Crystal record: SrPdCu2 (R-3m)

This crystal was modelled from SrAgCu2 (C2/m) by replacing Ag by Pd.

How was it computed?
The geometry is from r2SCAN (our DFT code, 500 eV cutoff) under symmetry constraints. Values from PBEsol (our DFT code) follow a separate relaxation.

Computing times, on virtual CPUs of a shared AMD EPYC server
Method | k-points | One run
r2SCAN (our DFT code) | 9×9×9 | 42 s on 1 CPU
PBEsol (our DFT code) | 9×9×9 | 23 s on 1 CPU
r2SCAN+SOC (VASP) | 9×9×9 | not given
HSE06 (our DFT code) | 7×7×7 | 33 s on 4 CPUs
sX-LDA (VASP) | 8×8×8 | not given
One run is the wall time to compute the 4-atom cell from scratch, at fixed geometry with those k-points, plus any analysis of its bands, orbitals and charges, which differs between methods. sX-LDA (VASP) takes its exact exchange from every second k-point along each axis.

The plasma energy is the unscreened one, from the bands' slopes on the Fermi surface, which was sampled on a fine grid of its own, and not on the k-mesh. It is not the plasmon's energy, which is shifted by transitions between bands. Among metals that have been measured, Drude fits to optical data mostly come within 10% of such values for simple and noble metals. They are up to about 40% lower for transition metals and their compounds, and lower still for strongly correlated ones. The mean over directions is a root mean square, and can be far from the value in any one direction: here the values in the basal plane and along c differ by a factor of up to 1.7. The resistivity is only the part that phonons cause in a perfect, ordered crystal, by the Boltzmann equation with harmonic phonons and no thermal expansion. In tests, half of 74 compounds measured 1.1 to 2 times r2SCAN's value, or 1.2 to 2.1 times PBEsol's, in part from their defects. A quarter measured more, carbides often several times as much, and a few about a third less than was computed. The mean over directions is the inverse of the mean conductivity, and is near a polycrystal's value.

Where are the atoms?
The crystal is trigonal, R-3m (No. 166, hexagonal axes), with a = 4.309 Å, c = 15.341 Å. Its sites are Cu 6c (0, 0, 0.1899); Sr 3a (0, 0, 0); Pd 3b (0, 0, 1/2).

What does the calculation predict?
Property | Method and value
Formation energy (eV/atom) | r2SCAN gives −0.250, PBEsol gives −0.207
Volume per atom (Å³) | r2SCAN gives 20.56, PBEsol gives 20.03
Resistivity from phonons at 300 K (mean over directions), in μΩ cm | r2SCAN gives 9.2, PBEsol gives 9.0
Drude plasma energy (mean over directions), in eV | r2SCAN gives 5.61, PBEsol gives 5.49

It has no band gap in r2SCAN. It has none in HSE06 or sX-LDA either. mBEEF in the program VASP has no result, as its relaxation didn't settle in 14 steps.

What is known of its stability?
At 0 K, r2SCAN finds no imaginary vibration in a supercell of 256 atoms.